Relaxed structures: Au2In2SnSb

In Au2In2SnSb, every Sn atom was replaced by Pb or Bi. Each began in the structure of Au2In2SnSb, and the atoms and the lattice relaxed within its symmetry.

Au2In2SnSb (R3m), relaxed in r2SCAN-L (VASP):
{"group": "R3m", "cell": {"a": 4.642, "c": 24.552}, "sites": [["Au", "3a", 0, 0, 0.5022], ["Au", "3a", 0, 0, 0.9959], ["In", "3a", 0, 0, 0.1233], ["In", "3a", 0, 0, 0.876], ["Sb", "3a", 0, 0, 0.3827], ["Sn", "3a", 0, 0, 0.6198]]}

Au2In2PbSb (R3m), relaxed in PBEsol (our DFT code):
{"group": "R3m", "cell": {"a": 4.65, "c": 24.098}, "sites": [["Au", "3a", 0, 0, 0.005], ["Au", "3a", 0, 0, 0.4961], ["In", "3a", 0, 0, 0.1273], ["In", "3a", 0, 0, 0.8737], ["Pb", "3a", 0, 0, 0.6194], ["Sb", "3a", 0, 0, 0.3786]]}

Au2In2PbSb (R3m), relaxed in r2SCAN-L (VASP):
{"group": "R3m", "cell": {"a": 4.705, "c": 24.8}, "sites": [["Au", "3a", 0, 0, 0.5038], ["Au", "3a", 0, 0, 0.9947], ["In", "3a", 0, 0, 0.1264], ["In", "3a", 0, 0, 0.8737], ["Pb", "3a", 0, 0, 0.3806], ["Sb", "3a", 0, 0, 0.6208]]}

Au2In2PbSb (R3m), relaxed in HSE06 (our DFT code):
{"group": "R3m", "cell": {"a": 4.662, "c": 24.542}, "sites": [["Au", "3a", 0, 0, 0.0061], ["Au", "3a", 0, 0, 0.4954], ["In", "3a", 0, 0, 0.127], ["In", "3a", 0, 0, 0.8731], ["Pb", "3a", 0, 0, 0.6188], ["Sb", "3a", 0, 0, 0.3796]]}

Au2In2BiSb (R3m), relaxed in PBEsol (our DFT code):
{"group": "R3m", "cell": {"a": 4.604, "c": 24.749}, "sites": [["Au", "3a", 0, 0, 0.503], ["Au", "3a", 0, 0, 0.9943], ["Bi", "3a", 0, 0, 0.3831], ["In", "3a", 0, 0, 0.1258], ["In", "3a", 0, 0, 0.8751], ["Sb", "3a", 0, 0, 0.6187]]}

Au2In2BiSb (R3m), relaxed in r2SCAN-L (VASP):
{"group": "R3m", "cell": {"a": 4.649, "c": 25.422}, "sites": [["Au", "3a", 0, 0, 0.0061], ["Au", "3a", 0, 0, 0.4969], ["Bi", "3a", 0, 0, 0.6153], ["In", "3a", 0, 0, 0.1236], ["In", "3a", 0, 0, 0.8757], ["Sb", "3a", 0, 0, 0.3824]]}

Au2In2BiSb (R3m), relaxed in HSE06 (our DFT code):
{"group": "R3m", "cell": {"a": 4.627, "c": 25.026}, "sites": [["Au", "3a", 0, 0, 0.0062], ["Au", "3a", 0, 0, 0.4966], ["Bi", "3a", 0, 0, 0.615], ["In", "3a", 0, 0, 0.1242], ["In", "3a", 0, 0, 0.8756], ["Sb", "3a", 0, 0, 0.3825]]}
